Relaxed structures: InGa2B2P5

In InGa2B2P5, every P atom was replaced by N or As. Each began in the structure of InGa2B2P5, and the atoms and the lattice relaxed within its symmetry.

InGa2B2P5 (I-4m2), relaxed in LAK (VASP):
{"group": "I-4m2", "cell": {"a": 3.634, "c": 27.252}, "sites": [["B", "4e", 0, 0, 0.1028], ["Ga", "4e", 0, 0, 0.3033], ["In", "2b", 0, 0, 0.5], ["P", "2c", 0, 0.5, 0.25], ["P", "4f", 0, 0.5, 0.0637], ["P", "4f", 0, 0.5, 0.6426]]}

InGa2B2P5 (I-4m2), relaxed in PBE+D3(BJ) (CP2K):
{"group": "I-4m2", "cell": {"a": 3.579, "c": 26.972}, "sites": [["B", "4e", 0, 0, 0.1027], ["Ga", "4e", 0, 0, 0.3035], ["In", "2b", 0, 0, 0.5], ["P", "2c", 0, 0.5, 0.25], ["P", "4f", 0, 0.5, 0.0642], ["P", "4f", 0, 0.5, 0.6419]]}

InGa2B2N5 (I-4m2), relaxed in LAK (VASP):
{"group": "I-4m2", "cell": {"a": 2.964, "c": 22.57}, "sites": [["B", "4e", 0, 0, 0.1038], ["Ga", "4e", 0, 0, 0.3041], ["In", "2b", 0, 0, 0.5], ["N", "2c", 0, 0.5, 0.25], ["N", "4f", 0, 0.5, 0.0678], ["N", "4f", 0, 0.5, 0.6411]]}

InGa2B2N5 (I-4m2), relaxed in PBE+D3(BJ) (CP2K):
{"group": "I-4m2", "cell": {"a": 2.941, "c": 22.516}, "sites": [["B", "4e", 0, 0, 0.1036], ["Ga", "4e", 0, 0, 0.3044], ["In", "2b", 0, 0, 0.5], ["N", "2c", 0, 0.5, 0.25], ["N", "4f", 0, 0.5, 0.0684], ["N", "4f", 0, 0.5, 0.6404]]}

InGa2B2As5 (I-4m2), relaxed in LAK (VASP):
{"group": "I-4m2", "cell": {"a": 3.821, "c": 28.383}, "sites": [["As", "2c", 0, 0.5, 0.25], ["As", "4f", 0, 0.5, 0.0627], ["As", "4f", 0, 0.5, 0.6431], ["B", "4e", 0, 0, 0.1026], ["Ga", "4e", 0, 0, 0.303], ["In", "2b", 0, 0, 0.5]]}

InGa2B2As5 (I-4m2), held on the lattice of InGa2B2P5, relaxed in PBEsol (VASP):
{"group": "I-4m2", "cell": {"a": 3.579, "c": 26.849}, "sites": [["As", "2c", 0, 0.5, 0.25], ["As", "4f", 0, 0.5, 0.0635], ["As", "4f", 0, 0.5, 0.6422], ["B", "4e", 0, 0, 0.1024], ["Ga", "4e", 0, 0, 0.3034], ["In", "2b", 0, 0, 0.5]]}

InGa2B2As5 (I-4m2), held on the lattice of InGa2B2P5, relaxed in LAK (VASP):
{"group": "I-4m2", "cell": {"a": 3.634, "c": 27.254}, "sites": [["As", "2c", 0, 0.5, 0.25], ["As", "4f", 0, 0.5, 0.0634], ["As", "4f", 0, 0.5, 0.6426], ["B", "4e", 0, 0, 0.1026], ["Ga", "4e", 0, 0, 0.3033], ["In", "2b", 0, 0, 0.5]]}

InGa2B2As5 (I-4m2), held on the lattice of InGa2B2P5, relaxed in PBE+D3(BJ) (CP2K):
{"group": "I-4m2", "cell": {"a": 3.579, "c": 26.972}, "sites": [["As", "2c", 0, 0.5, 0.25], ["As", "4f", 0, 0.5, 0.0637], ["As", "4f", 0, 0.5, 0.642], ["B", "4e", 0, 0, 0.1025], ["Ga", "4e", 0, 0, 0.3035], ["In", "2b", 0, 0, 0.5]]}
